Tetragonal Pb3STe2 from first principles

The starting structure is that of PbTe (Fm-3m), with 1/3 of the Te replaced by S in one ordered arrangement.

PBEsol: plane-wave DFT (VASP), gave the structure
HSE06@PBE: hybrid DFT (GPAW), at the PBEsol geometry
PET-MAD-S 1.6: machine-learned potential, relaxed for itself

Computing times, on virtual CPUs of a shared server
Method | k-points | One run
PBEsol (VASP) | 6×6×6 | not given
HSE06@PBE (GPAW) | 3×3×3 | 5.2 min on 2 CPUs
PET-MAD-S 1.6 | n/a | under 1 s on 1 CPU
One run is the wall time to compute the 6-atom cell from scratch, at fixed geometry with those k-points, plus any analysis of its bands, orbitals and charges, which differs between methods.

A machine-learned potential finds that this structure, once disturbed, distorts and gains at least 10 meV per atom. Spin-orbit coupling is left out of the properties listed below, though the crystal holds Pb and Te. The formation energy's elemental references include the S8 molecule.

The crystal is tetragonal (I4/mmm). Its primitive cell in POSCAR format:
Pb3STe2
1.0
0 -3.1474 -3.1474
0 -3.1474 3.1474
-9.3791 0 -3.1474
S Te Pb
1 2 3
Direct
0 0 0
0.6697 0.3303 0.6605
0.3303 0.6697 0.3395
0.5 0.5 0
0.8445 0.1555 0.3111
0.1555 0.8445 0.6889

Property | PBEsol | HSE06@PBE | PET-MAD-S 1.6
Band gap (eV) | 0.18 | 0.45 | n/a
Formation energy (eV/atom) | −0.384 | n/a | −0.536
Volume per atom (Å³) | 30.97 | n/a | 32.41
Bulk modulus (GPa) | n/a | n/a | 41

The PBEsol gap is so narrow that the bands may be crossed or inverted.

At 0 K, PET-MAD-S 1.6 finds it unstable, with imaginary vibration at the zone centre (down to 97i cm⁻¹).